Tetragonal AgAlSeS from first principles

This crystal was derived from AgGaSe2 (I-42d) by replacing Ga by Al, then making a 2 + 2 superlattice of Se and S (001) planes.

Structure relaxed by PBEsol in the program VASP. Relaxed separately: the machine-learned potential PET-OMAD-S.

Computing times, on virtual CPUs of a shared server
Method | k-points | One run
PBEsol (VASP) | 4×4×2 | 3.1 min on 1 CPU
PET-OMAD-S | n/a | under 1 s on 1 CPU
One run is the wall time to compute the 16-atom cell from scratch, at fixed geometry with those k-points, plus any analysis of its bands, orbitals and charges, which differs between methods.

The formation energy's elemental references include the S8 molecule.

{"space_group": "P-4 (No. 81)", "abc_angstrom": [5.764, 5.764, 10.739], "angles": [90, 90, 90], "sites": [["Al", "2g", 0, 0.5, 0.2616], ["Al", "1c", 0.5, 0.5, 0], ["Al", "1b", 0, 0, 0.5], ["S", "4h", 0.2084, 0.253, 0.383], ["Se", "4h", 0.2538, 0.7249, 0.1332], ["Ag", "1a", 0, 0, 0], ["Ag", "1d", 0.5, 0.5, 0.5], ["Ag", "2g", 0.5, 0, 0.2751]]}

Property | PBEsol | PET-OMAD-S
Band gap (eV) | 1.48 | n/a
Formation energy (eV/atom) | −0.662 | −0.659
Volume per atom (Å³) | 22.30 | 22.30
Bulk modulus (GPa) | n/a | 64
Harmonic-mean electron mass (m_e) | 0.163 | n/a
Harmonic-mean hole mass (m_e) | 0.53 | n/a

In PBEsol the gap is direct in this ordered cell; the valence edge is mainly Ag d, Se p and S p; the conduction edge is mainly Ag s, S s and Se s.

At 0 K, PET-OMAD-S finds no imaginary vibration in a supercell of 64 atoms.